Relaxed structures: PtTi4Al5

A uniaxial stress strained PtTi4Al5 along [001]. Positive strain is tensile. Indices refer to the conventional cell of the ordered crystal (P4/m). The atoms and the rest of the lattice relaxed, so that the only stress is the imposed one.

PtTi4Al5 (P4/m), unstable to distortion according to a learned potential, relaxed in r2SCAN (VASP):
{"group": "P4/m", "cell": {"a": 7.205, "c": 3.034}, "sites": [["Al", "1d", 0.5, 0.5, 0.5], ["Al", "4k", 0.1058, 0.7297, 0.5], ["Pt", "1a", 0, 0, 0], ["Ti", "4j", 0.1813, 0.4133, 0]]}

PtTi4Al5 (P4/m), unstable to distortion according to a learned potential, relaxed in r2SCAN-L (VASP):
{"group": "P4/m", "cell": {"a": 7.194, "c": 3.032}, "sites": [["Al", "1d", 0.5, 0.5, 0.5], ["Al", "4k", 0.1064, 0.7283, 0.5], ["Pt", "1a", 0, 0, 0], ["Ti", "4j", 0.1819, 0.4131, 0]]}

PtTi4Al5 (P4/m), -1.2% uniaxial strain along [001], relaxed in r2SCAN (VASP):
{"group": "P4/m", "cell": {"a": 7.243, "c": 2.996}, "sites": [["Al", "1d", 0.5, 0.5, 0.5], ["Al", "4k", 0.1063, 0.7298, 0.5], ["Pt", "1a", 0, 0, 0], ["Ti", "4j", 0.1811, 0.4143, 0]]}

PtTi4Al5 (P4/m), -1.2% uniaxial strain along [001], relaxed in PBEsol (Quantum ESPRESSO):
{"group": "P4/m", "cell": {"a": 7.225, "c": 2.967}, "sites": [["Al", "1d", 0.5, 0.5, 0.5], ["Al", "4k", 0.1079, 0.7285, 0.5], ["Pt", "1a", 0, 0, 0], ["Ti", "4j", 0.1806, 0.4145, 0]]}

PtTi4Al5 (P4/m), -1.2% uniaxial strain along [001], relaxed in r2SCAN-L (VASP):
{"group": "P4/m", "cell": {"a": 7.233, "c": 2.995}, "sites": [["Al", "1d", 0.5, 0.5, 0.5], ["Al", "4k", 0.1068, 0.7285, 0.5], ["Pt", "1a", 0, 0, 0], ["Ti", "4j", 0.1817, 0.4141, 0]]}

PtTi4Al5 (P4/m), +1.2% uniaxial strain along [001], relaxed in r2SCAN (VASP):
{"group": "P4/m", "cell": {"a": 7.172, "c": 3.069}, "sites": [["Al", "1d", 0.5, 0.5, 0.5], ["Al", "4k", 0.1052, 0.7295, 0.5], ["Pt", "1a", 0, 0, 0], ["Ti", "4j", 0.1818, 0.4124, 0]]}

PtTi4Al5 (P4/m), +1.2% uniaxial strain along [001], relaxed in PBEsol (Quantum ESPRESSO):
{"group": "P4/m", "cell": {"a": 7.152, "c": 3.039}, "sites": [["Al", "1d", 0.5, 0.5, 0.5], ["Al", "4k", 0.1071, 0.7285, 0.5], ["Pt", "1a", 0, 0, 0], ["Ti", "4j", 0.1807, 0.4129, 0]]}

PtTi4Al5 (P4/m), +1.2% uniaxial strain along [001], relaxed in r2SCAN-L (VASP):
{"group": "P4/m", "cell": {"a": 7.157, "c": 3.068}, "sites": [["Al", "1d", 0.5, 0.5, 0.5], ["Al", "4k", 0.1058, 0.728, 0.5], ["Pt", "1a", 0, 0, 0], ["Ti", "4j", 0.1825, 0.4121, 0]]}

PtTi4Al5 (P4/m), +2.4% uniaxial strain along [001], relaxed in r2SCAN (VASP):
{"group": "P4/m", "cell": {"a": 7.135, "c": 3.105}, "sites": [["Al", "1d", 0.5, 0.5, 0.5], ["Al", "4k", 0.1044, 0.7291, 0.5], ["Pt", "1a", 0, 0, 0], ["Ti", "4j", 0.1827, 0.4114, 0]]}

PtTi4Al5 (P4/m), +2.4% uniaxial strain along [001], relaxed in PBEsol (Quantum ESPRESSO):
{"group": "P4/m", "cell": {"a": 7.116, "c": 3.075}, "sites": [["Al", "1d", 0.5, 0.5, 0.5], ["Al", "4k", 0.1064, 0.7283, 0.5], ["Pt", "1a", 0, 0, 0], ["Ti", "4j", 0.1812, 0.412, 0]]}

PtTi4Al5 (P4/m), +2.4% uniaxial strain along [001], relaxed in r2SCAN-L (VASP):
{"group": "P4/m", "cell": {"a": 7.119, "c": 3.104}, "sites": [["Al", "1d", 0.5, 0.5, 0.5], ["Al", "4k", 0.1051, 0.7275, 0.5], ["Pt", "1a", 0, 0, 0], ["Ti", "4j", 0.1834, 0.4111, 0]]}

PtTi4Al5 (P4/m), +2.4% uniaxial strain along [001], other dimensions held, relaxed in r2SCAN (VASP):
{"group": "P4/m", "cell": {"a": 7.207, "c": 3.105}, "sites": [["Al", "1d", 0.5, 0.5, 0.5], ["Al", "4k", 0.1047, 0.7304, 0.5], ["Pt", "1a", 0, 0, 0], ["Ti", "4j", 0.1815, 0.4123, 0]]}

PtTi4Al5 (P4/m), +2.4% uniaxial strain along [001], other dimensions held, relaxed in PBEsol (Quantum ESPRESSO):
{"group": "P4/m", "cell": {"a": 7.188, "c": 3.075}, "sites": [["Al", "1d", 0.5, 0.5, 0.5], ["Al", "4k", 0.1066, 0.7294, 0.5], ["Pt", "1a", 0, 0, 0], ["Ti", "4j", 0.1802, 0.4127, 0]]}

PtTi4Al5 (P4/m), +2.4% uniaxial strain along [001], other dimensions held, relaxed in r2SCAN-L (VASP):
{"group": "P4/m", "cell": {"a": 7.194, "c": 3.104}, "sites": [["Al", "1d", 0.5, 0.5, 0.5], ["Al", "4k", 0.1054, 0.7288, 0.5], ["Pt", "1a", 0, 0, 0], ["Ti", "4j", 0.1821, 0.412, 0]]}
